Relaxed structures: MoMnGaC

In MoMnGaC, one Ga atom in 8 was replaced by Ge, Cd or Sn. All runs used one cell of 32 atoms, in which the atoms and the lattice relaxed.

MoMnGaC (P-3m1), spin-polarized, relaxed in PBEsol:
{"group": "P-3m1", "cell": {"a": 2.949, "c": 12.672}, "sites": [["C", "1a", 0, 0, 0], ["C", "1b", 0, 0, 0.5], ["Ga", "2d", "1/3", "2/3", 0.7348], ["Mn", "2d", "1/3", "2/3", 0.4224], ["Mo", "2d", "1/3", "2/3", 0.0966]]}

Ge substituting for Ga in MoMnGaC (P-3m1), 1 in 8, spin-polarized, relaxed in PBEsol:
{"group": "P3m1", "cell": {"a": 5.91, "c": 12.602}, "sites": [["C", "1b", "1/3", "2/3", 0.5019], ["C", "1b", "1/3", "2/3", 0.9976], ["C", "3d", 0.3324, 0.1662, 0.9997], ["C", "3d", 0.3333, 0.1666, 0.5004], ["Ga", "1c", "2/3", "1/3", 0.2652], ["Ga", "3d", 0.1672, 0.3343, 0.2654], ["Ga", "3d", 0.5018, 0.0035, 0.7343], ["Ge", "1a", 0, 0, 0.7354], ["Mn", "1a", 0, 0, 0.4228], ["Mn", "1c", "2/3", "1/3", 0.5773], ["Mn", "3d", 0.0009, 0.5004, 0.4235], ["Mn", "3d", 0.1657, 0.3314, 0.5794], ["Mo", "1a", 0, 0, 0.0968], ["Mo", "1c", "2/3", "1/3", 0.9039], ["Mo", "3d", 0.0007, 0.5003, 0.0954], ["Mo", "3d", 0.1646, 0.3292, 0.9015]]}

Ge substituting for Ga in MoMnGaC (P-3m1), 1 in 8, spin-polarized, relaxed in r2SCAN:
{"group": "P3m1", "cell": {"a": 5.973, "c": 12.695}, "sites": [["C", "1b", "1/3", "2/3", 0.5015], ["C", "1b", "1/3", "2/3", 0.9972], ["C", "3d", 0.3326, 0.1663, 0.9998], ["C", "3d", 0.3332, 0.1666, 0.5006], ["Ga", "1c", "2/3", "1/3", 0.2617], ["Ga", "3d", 0.1669, 0.3339, 0.262], ["Ga", "3d", 0.5023, 0.0045, 0.7379], ["Ge", "1a", 0, 0, 0.739], ["Mn", "1a", 0, 0, 0.4215], ["Mn", "1c", "2/3", "1/3", 0.5787], ["Mn", "3d", 0.0006, 0.5003, 0.4218], ["Mn", "3d", 0.1665, 0.3329, 0.5812], ["Mo", "1a", 0, 0, 0.0955], ["Mo", "1c", "2/3", "1/3", 0.9053], ["Mo", "3d", 0.0009, 0.5004, 0.094], ["Mo", "3d", 0.1642, 0.3283, 0.9025]]}

Cd substituting for Ga in MoMnGaC (P-3m1), 1 in 8, spin-polarized, relaxed in PBEsol:
{"group": "P3m1", "cell": {"a": 5.918, "c": 12.774}, "sites": [["C", "1b", "1/3", "2/3", 0.0044], ["C", "1b", "1/3", "2/3", 0.494], ["C", "3d", 0.3339, 0.1669, 0.4986], ["C", "3d", 0.3357, 0.1678, 0.0021], ["Cd", "1a", 0, 0, 0.7321], ["Ga", "1c", "2/3", "1/3", 0.2647], ["Ga", "3d", 0.0052, 0.5026, 0.7363], ["Ga", "3d", 0.1656, 0.3312, 0.2648], ["Mn", "1a", 0, 0, 0.4222], ["Mn", "1c", "2/3", "1/3", 0.5765], ["Mn", "3d", 0.1704, 0.3408, 0.5719], ["Mn", "3d", 0.5018, 0.0035, 0.4198], ["Mo", "1a", 0, 0, 0.0969], ["Mo", "1c", "2/3", "1/3", 0.9045], ["Mo", "3d", 0.1687, 0.3374, 0.9096], ["Mo", "3d", 0.5004, 0.0008, 0.0985]]}

Cd substituting for Ga in MoMnGaC (P-3m1), 1 in 8, spin-polarized, relaxed in r2SCAN:
{"group": "P3m1", "cell": {"a": 5.957, "c": 12.965}, "sites": [["C", "1b", "1/3", "2/3", 0.0044], ["C", "1b", "1/3", "2/3", 0.4947], ["C", "3d", 0.3337, 0.1668, 0.4982], ["C", "3d", 0.3354, 0.1677, 0.0023], ["Cd", "1a", 0, 0, 0.7347], ["Ga", "1c", "2/3", "1/3", 0.2605], ["Ga", "3d", 0.0063, 0.5031, 0.7411], ["Ga", "3d", 0.1661, 0.3322, 0.2605], ["Mn", "1a", 0, 0, 0.419], ["Mn", "1c", "2/3", "1/3", 0.5789], ["Mn", "3d", 0.1698, 0.3396, 0.5739], ["Mn", "3d", 0.5015, 0.003, 0.4174], ["Mo", "1a", 0, 0, 0.0966], ["Mo", "1c", "2/3", "1/3", 0.9054], ["Mo", "3d", 0.1687, 0.3374, 0.9106], ["Mo", "3d", 0.5005, 0.0009, 0.0978]]}

Sn substituting for Ga in MoMnGaC (P-3m1), 1 in 8, spin-polarized, relaxed in PBEsol:
{"group": "P3m1", "cell": {"a": 5.929, "c": 12.71}, "sites": [["C", "1b", "1/3", "2/3", 0.0032], ["C", "1b", "1/3", "2/3", 0.4962], ["C", "3d", 0.3339, 0.1669, 0.4987], ["C", "3d", 0.3348, 0.1674, 0.0018], ["Ga", "1c", "2/3", "1/3", 0.265], ["Ga", "3d", 0.0025, 0.5012, 0.7353], ["Ga", "3d", 0.1662, 0.3324, 0.265], ["Mn", "1a", 0, 0, 0.4221], ["Mn", "1c", "2/3", "1/3", 0.5771], ["Mn", "3d", 0.1692, 0.3384, 0.5738], ["Mn", "3d", 0.5011, 0.0022, 0.4211], ["Mo", "1a", 0, 0, 0.0971], ["Mo", "1c", "2/3", "1/3", 0.9041], ["Mo", "3d", 0.1676, 0.3351, 0.9073], ["Mo", "3d", 0.5004, 0.0008, 0.0976], ["Sn", "1a", 0, 0, 0.7333]]}

Sn substituting for Ga in MoMnGaC (P-3m1), 1 in 8, spin-polarized, relaxed in r2SCAN:
{"group": "P3m1", "cell": {"a": 5.99, "c": 12.817}, "sites": [["C", "1b", "1/3", "2/3", 0.0034], ["C", "1b", "1/3", "2/3", 0.4963], ["C", "3d", 0.3337, 0.1668, 0.4985], ["C", "3d", 0.3347, 0.1674, 0.0016], ["Ga", "1c", "2/3", "1/3", 0.2617], ["Ga", "3d", 0.0026, 0.5013, 0.7393], ["Ga", "3d", 0.1661, 0.3322, 0.2616], ["Mn", "1a", 0, 0, 0.4207], ["Mn", "1c", "2/3", "1/3", 0.579], ["Mn", "3d", 0.1695, 0.339, 0.5753], ["Mn", "3d", 0.501, 0.002, 0.4195], ["Mo", "1a", 0, 0, 0.0957], ["Mo", "1c", "2/3", "1/3", 0.905], ["Mo", "3d", 0.168, 0.3359, 0.9085], ["Mo", "3d", 0.5005, 0.0009, 0.0964], ["Sn", "1a", 0, 0, 0.7364]]}
